Crystal record: AuNi3In2 (P-6m2)

AuNi3In2 was derived from PdNi3In2 (P-6m2; itself made from NiIn by substitution) by replacing Pd by Au.

The geometry is from PBEsol (Quantum ESPRESSO, 50 Ry cutoff) under symmetry constraints. Values from the machine-learned potential MACE-MPA-0 and RPBE (VASP) follow a separate relaxation.

Computing times, on virtual CPUs of a shared server
Method | k-points | One run
PBEsol (Quantum ESPRESSO) | 9×9×9 | 2 min on 8 CPUs
RPBE (VASP) | 9×9×9 | not given
r2SCAN (GPAW) | 9×9×9 | not given
MACE-MPA-0 | n/a | under 1 s on 1 CPU
One run is the wall time to compute the 6-atom cell from scratch, at fixed geometry with those k-points, plus any analysis of its bands, orbitals and charges, which differs between methods.

The density of states is a broadened average over interpolated bands, and can be 20% or more from the value at the Fermi level itself. The orbitals' densities at the program's own Fermi level add up to more than the PBEsol density of states. Two such values in three are over 10% too low, and some by half. The properties listed below are for a state with no moment on Ni.

The crystal is hexagonal (P-6m2). Its primitive cell in extended XYZ format, in Å:
6
Lattice="-5.1171 0 0 2.5585 -4.4315 0 0 0 4.3066" pbc="T T T"
Ni -1.288 -3.698 0
Ni 1.288 -3.698 0
Ni 0 -1.467 0
Au 0 0 2.153
In 0 -2.954 2.153
In -2.559 -1.477 0

At 0 K, MACE-MPA-0 finds no imaginary vibration in a supercell of 48 atoms.

Property | Method and value
Formation energy (eV/atom) | PBEsol gives −0.124, MACE-MPA-0 gives −0.131, RPBE gives −0.127
Volume per atom (Å³) | PBEsol gives 16.28, MACE-MPA-0 gives 17.18, RPBE gives 17.73
Bulk modulus (GPa) | MACE-MPA-0 gives 97
Density of states at E_F (states/eV per atom) | PBEsol gives 0.54, RPBE gives 0.57

It has no band gap in PBEsol, and the states at the Fermi level are mainly Ni d.